Crystal record: Co5Ni3Pd2 (Amm2)

This crystal was modelled from Co5Ni3Cu2 (Amm2; itself made from Co by substitution) by replacing Cu by Pt, then replacing Pt by Pd.

Method
Our DFT code relaxed the cell in PBEsol, with our DFT code's soft PAW datasets, plane waves to 420 eV, Gaussian smearing of 0.1 eV. That geometry also served for the hybrid HSE06 (our DFT code). A copy was also relaxed with the machine-learned potential SevenNet-0.

Computing times, on virtual CPUs of a shared AMD EPYC server
Method | k-points | One run
PBEsol (our DFT code) | 11×7×11 | 4.4 min on 2 CPUs
OFR2 (VASP) | 11×7×11 | not given
r2SCAN (VASP) | 11×7×11 | not given
HSE06 (our DFT code) | 10×7×10 | 6.4 min on 16 CPUs
SevenNet-0 | n/a | under 1 s on 1 CPU
One run is the wall time to compute the 10-atom cell from scratch, at fixed geometry with those k-points, plus any analysis of its bands, orbitals and charges, which differs between methods.

HSE06 tends to make a metal's bands too wide and its moments too large, so a GGA is often nearer to measurement. Bulk Co5Ni3Pd2 was computed with parallel spins. At its relaxed geometry under PBEsol, the lower of two antiparallel starts ends about 25 meV per magnetic atom higher, and no other order was tried.

Structure
The crystal is orthorhombic (Amm2). Its primitive cell in extended XYZ format, in Å:
10
Lattice="-2.5437 0 0 0 0 4.0699 1.2718 10.9828 0" pbc="T T T"
Co -1.272 9.603 0
Co 0 10.336 2.035
Co -1.272 5.153 0
Co 0 5.858 2.035
Co 0 2.85 0
Ni 0 7.272 0
Ni -1.272 0.738 0
Ni 0 1.383 2.035
Pd -1.272 8.087 2.035
Pd -1.272 3.635 2.035

Properties
Formation energy (eV/atom): PBEsol gives 0.065, SevenNet-0 gives 0.070
Spin moment per atom (μB): PBEsol gives 1.13, HSE06 gives 1.32
Volume per atom (Å³): PBEsol gives 11.37, SevenNet-0 gives 11.87
Bulk modulus (GPa): SevenNet-0 gives 199

It has no band gap in PBEsol, and the states at the Fermi level are mainly Co d and Ni d. It has none in HSE06 either.

Stability
At 0 K, SevenNet-0 finds no imaginary vibration in a supercell of 80 atoms. In PBEsol it is unstable against its elements.